Relaxed structures: Pd2Cu3

In Pd2Cu3, one Pd atom in 12 was replaced by Li, Ni or Au. All runs used one cell of 30 atoms, in which the atoms and the lattice relaxed.

Pd2Cu3 (C2/m), relaxed in HSE06:
{"group": "C2/m", "cell": {"a": 8.295, "b": 3.781, "c": 5.882, "beta": 133.92}, "sites": [["Cu", "2a", 0, 0, 0], ["Cu", "4i", 0.1977, 0, 0.5967], ["Pd", "4i", 0.0921, 0.5, 0.7995]]}

Li substituting for Pd in Pd2Cu3 (C2/m), 1 in 12, relaxed in r2SCAN:
30
Lattice="0.06 5.6006 4.1799 0.06 -5.6006 4.1799 8.2343 0 -0.0103" pbc="T T T"
Cu 8.21 0 0.004
Li 2.474 0 0.828
Cu 0.844 -1.898 1.704
Cu 4.918 0 1.677
Cu 0.844 1.898 1.704
Cu 3.325 -1.883 2.475
Cu 7.47 0 2.478
Cu 3.325 1.883 2.475
Pd 5.743 -1.864 3.328
Pd 1.679 0 3.261
Pd 5.743 1.864 3.328
Pd 1.665 -3.804 3.38
Pd 1.665 3.804 3.38
Cu 4.178 -3.75 4.202
Cu 0.076 -1.868 4.164
Cu 4.17 0 4.155
Cu 0.076 1.868 4.164
Cu 4.178 3.75 4.202
Pd 6.725 -3.724 5.016
Pd 2.595 -1.87 5.008
Pd 6.725 0 5.011
Pd 2.595 1.87 5.008
Pd 6.725 3.724 5.016
Cu 5.016 -1.864 5.865
Cu 0.913 0 5.854
Cu 5.016 1.864 5.865
Cu 7.522 -1.855 6.67
Cu 3.406 0 6.654
Cu 7.522 1.855 6.67
Pd 5.791 0 7.523

Li substituting for Pd in Pd2Cu3 (C2/m), 1 in 12, relaxed in PBEsol:
30
Lattice="0.0559 5.5679 4.153 0.0559 -5.5679 4.153 8.1976 0 -0.0176" pbc="T T T"
Cu 8.178 0 0
Li 2.467 0 0.822
Cu 0.839 -1.883 1.689
Cu 4.898 0 1.66
Cu 0.839 1.883 1.689
Cu 3.309 -1.87 2.458
Cu 7.432 0 2.458
Cu 3.309 1.87 2.458
Pd 1.669 0 3.247
Pd 5.721 -1.853 3.302
Pd 5.721 1.853 3.302
Pd 1.657 -3.777 3.352
Pd 1.657 3.777 3.352
Cu 0.07 -1.858 4.138
Cu 4.147 0 4.126
Cu 0.07 1.858 4.138
Cu 4.155 -3.727 4.168
Cu 4.155 3.727 4.168
Pd 6.683 -3.704 4.978
Pd 2.574 -1.86 4.973
Pd 6.684 0 4.973
Pd 2.574 1.86 4.973
Pd 6.683 3.704 4.978
Cu 4.988 -1.853 5.821
Cu 0.902 0 5.815
Cu 4.988 1.853 5.821
Cu 7.482 -1.845 6.621
Cu 3.386 0 6.611
Cu 7.482 1.845 6.621
Pd 5.767 0 7.469

Li substituting for Pd in Pd2Cu3 (C2/m), 1 in 12, relaxed in HSE06:
30
Lattice="0.0607 5.6572 4.2198 0.0607 -5.6572 4.2198 8.2978 0 -0.0099" pbc="T T T"
Cu 8.266 0 0.004
Li 2.483 0 0.834
Cu 0.854 -1.924 1.717
Cu 4.978 0 1.692
Cu 0.854 1.924 1.717
Cu 3.345 -1.912 2.511
Cu 7.516 0 2.509
Cu 3.345 1.912 2.511
Pd 1.691 0 3.293
Pd 1.676 -3.843 3.413
Pd 5.789 -1.883 3.361
Pd 5.789 1.883 3.361
Pd 1.676 3.843 3.413
Cu 4.215 -3.784 4.24
Cu 0.077 -1.887 4.204
Cu 4.205 0 4.194
Cu 0.077 1.887 4.204
Cu 4.215 3.784 4.24
Pd 6.778 -3.763 5.063
Pd 2.617 -1.886 5.055
Pd 6.777 0 5.058
Pd 2.617 1.886 5.055
Pd 6.778 3.763 5.063
Cu 5.065 -1.882 5.915
Cu 0.927 0 5.903
Cu 5.065 1.882 5.915
Cu 7.57 -1.873 6.738
Cu 3.428 0 6.718
Cu 7.57 1.873 6.738
Pd 5.835 0 7.594

Ni substituting for Pd in Pd2Cu3 (C2/m), 1 in 12, relaxed in r2SCAN:
30
Lattice="0.058 5.5955 4.1753 0.058 -5.5955 4.1753 8.2151 0 -0.0139" pbc="T T T"
Cu 0.03 0 0.044
Ni 2.511 0 0.832
Cu 0.863 -1.869 1.677
Cu 4.877 0 1.665
Cu 0.863 1.869 1.677
Cu 3.3 -1.849 2.443
Cu 3.3 1.849 2.443
Cu 7.413 0 2.48
Pd 5.709 -1.876 3.33
Pd 1.651 0 3.252
Pd 5.709 1.876 3.33
Pd 1.663 -3.778 3.366
Pd 1.663 3.778 3.366
Cu 4.142 -3.776 4.199
Cu 0.067 -1.866 4.153
Cu 4.167 0 4.169
Cu 0.067 1.866 4.153
Cu 4.142 3.776 4.199
Pd 6.705 -3.723 5.014
Pd 2.594 -1.846 4.999
Pd 6.705 0 4.998
Pd 2.594 1.846 4.999
Pd 6.705 3.723 5.014
Cu 0.906 0 5.843
Cu 5.002 -1.86 5.866
Cu 5.002 1.86 5.866
Cu 7.512 -1.863 6.655
Cu 3.392 0 6.7
Cu 7.512 1.863 6.655
Pd 5.82 0 7.509

Ni substituting for Pd in Pd2Cu3 (C2/m), 1 in 12, relaxed in PBEsol:
30
Lattice="0.0533 5.563 4.1474 0.0533 -5.563 4.1474 8.1833 0 -0.0227" pbc="T T T"
Cu 0.027 0 0.04
Ni 2.496 0 0.825
Cu 4.861 0 1.647
Cu 0.856 -1.859 1.665
Cu 0.856 1.859 1.665
Cu 3.287 -1.84 2.429
Cu 3.287 1.84 2.429
Cu 7.384 0 2.457
Pd 1.646 0 3.234
Pd 1.656 -3.754 3.34
Pd 5.692 -1.864 3.301
Pd 5.692 1.864 3.301
Pd 1.656 3.754 3.34
Cu 0.062 -1.855 4.127
Cu 4.146 0 4.136
Cu 0.062 1.855 4.127
Cu 4.124 -3.749 4.164
Cu 4.124 3.749 4.164
Pd 6.668 -3.703 4.972
Pd 2.573 -1.836 4.964
Pd 6.667 0 4.959
Pd 2.573 1.836 4.964
Pd 6.668 3.703 4.972
Cu 4.975 -1.85 5.818
Cu 0.894 0 5.802
Cu 4.975 1.85 5.818
Cu 7.475 -1.852 6.604
Cu 7.475 1.852 6.604
Cu 3.372 0 6.65
Pd 5.792 0 7.452

Ni substituting for Pd in Pd2Cu3 (C2/m), 1 in 12, relaxed in HSE06:
30
Lattice="0.0579 5.6473 4.2104 0.0579 -5.6473 4.2104 8.2809 0 -0.0152" pbc="T T T"
Cu 0.027 0 0.039
Ni 2.533 0 0.835
Cu 0.875 -1.887 1.685
Cu 4.928 0 1.675
Cu 0.875 1.887 1.685
Cu 3.322 -1.869 2.474
Cu 7.465 0 2.503
Cu 3.322 1.869 2.474
Pd 1.662 0 3.281
Pd 1.674 -3.81 3.394
Pd 5.757 -1.892 3.358
Pd 5.757 1.892 3.358
Pd 1.674 3.81 3.394
Cu 4.176 -3.805 4.233
Cu 0.067 -1.882 4.189
Cu 4.199 0 4.202
Cu 0.067 1.882 4.189
Cu 4.176 3.805 4.233
Pd 2.614 -1.863 5.041
Pd 6.758 0 5.041
Pd 2.614 1.863 5.041
Pd 6.758 -3.758 5.053
Pd 6.758 3.758 5.053
Cu 5.049 -1.877 5.908
Cu 0.92 0 5.887
Cu 5.049 1.877 5.908
Cu 7.562 -1.879 6.716
Cu 7.562 1.879 6.716
Cu 3.41 0 6.76
Pd 5.859 0 7.574

Au substituting for Pd in Pd2Cu3 (C2/m), 1 in 12, relaxed in r2SCAN:
30
Lattice="0.0719 5.6542 4.2061 0.0719 -5.6542 4.2061 8.2252 0 0.0134" pbc="T T T"
Au 2.553 0 0.843
Cu 0.837 -1.895 1.717
Cu 4.989 0 1.721
Cu 0.837 1.895 1.717
Cu 3.342 -1.897 2.518
Cu 7.447 0 2.516
Cu 3.342 1.897 2.518
Pd 1.625 -3.764 3.361
Pd 5.761 -1.882 3.374
Pd 1.636 0 3.381
Pd 5.761 1.882 3.374
Pd 1.625 3.764 3.361
Cu 4.199 -3.751 4.199
Cu 8.295 -1.884 4.228
Cu 4.188 0 4.216
Cu 8.295 1.884 4.228
Cu 4.199 3.751 4.199
Pd 6.73 -3.769 5.058
Pd 2.618 -1.889 5.053
Pd 6.729 0 5.06
Pd 2.618 1.889 5.053
Pd 6.73 3.769 5.058
Cu 5.037 -1.888 5.915
Cu 0.918 0 5.912
Cu 5.037 1.888 5.915
Cu 7.509 -1.885 6.718
Cu 3.409 0 6.687
Cu 7.509 1.885 6.718
Pd 5.821 0 7.576
Cu 8.348 0 8.416

Au substituting for Pd in Pd2Cu3 (C2/m), 1 in 12, relaxed in PBEsol:
30
Lattice="0.0681 5.6127 4.1799 0.0681 -5.6127 4.1799 8.1914 0 0.0064" pbc="T T T"
Au 2.535 0 0.836
Cu 0.831 -1.88 1.702
Cu 4.965 0 1.704
Cu 0.831 1.88 1.702
Cu 3.328 -1.882 2.501
Cu 7.417 0 2.496
Cu 3.328 1.882 2.501
Pd 1.624 -3.735 3.337
Pd 5.741 -1.868 3.347
Pd 5.741 1.868 3.347
Pd 1.624 3.735 3.337
Pd 1.632 0 3.359
Cu 4.177 -3.724 4.171
Cu 8.257 -1.87 4.194
Cu 4.166 0 4.185
Cu 8.257 1.87 4.194
Cu 4.177 3.724 4.171
Pd 6.691 -3.741 5.021
Pd 2.596 -1.875 5.02
Pd 6.69 0 5.024
Pd 2.596 1.875 5.02
Pd 6.691 3.741 5.021
Cu 5.01 -1.873 5.872
Cu 0.908 0 5.873
Cu 5.01 1.873 5.872
Cu 3.391 0 6.647
Cu 7.475 -1.871 6.673
Cu 7.475 1.871 6.673
Pd 5.797 0 7.524
Cu 8.308 0 8.358

Au substituting for Pd in Pd2Cu3 (C2/m), 1 in 12, relaxed in HSE06:
30
Lattice="0.0707 5.705 4.2425 0.0707 -5.705 4.2425 8.2911 0 0.01" pbc="T T T"
Au 2.569 0 0.845
Cu 0.851 -1.915 1.726
Cu 5.032 0 1.727
Cu 0.851 1.915 1.726
Cu 3.36 -1.913 2.543
Cu 7.499 0 2.543
Cu 3.36 1.913 2.543
Pd 1.638 -3.803 3.392
Pd 5.805 -1.899 3.402
Pd 1.65 0 3.403
Pd 5.805 1.899 3.402
Pd 1.638 3.803 3.392
Cu 4.231 -3.787 4.234
Cu 4.231 3.787 4.234
Cu 8.36 -1.901 4.261
Cu 4.22 0 4.251
Cu 8.36 1.901 4.261
Pd 6.783 -3.803 5.1
Pd 2.637 -1.906 5.094
Pd 6.781 0 5.103
Pd 2.637 1.906 5.094
Pd 6.783 3.803 5.1
Cu 5.083 -1.905 5.958
Cu 0.931 0 5.953
Cu 5.083 1.905 5.958
Cu 3.426 0 6.75
Cu 7.559 -1.902 6.781
Cu 7.559 1.902 6.781
Pd 5.862 0 7.64
Cu 8.409 0 8.487
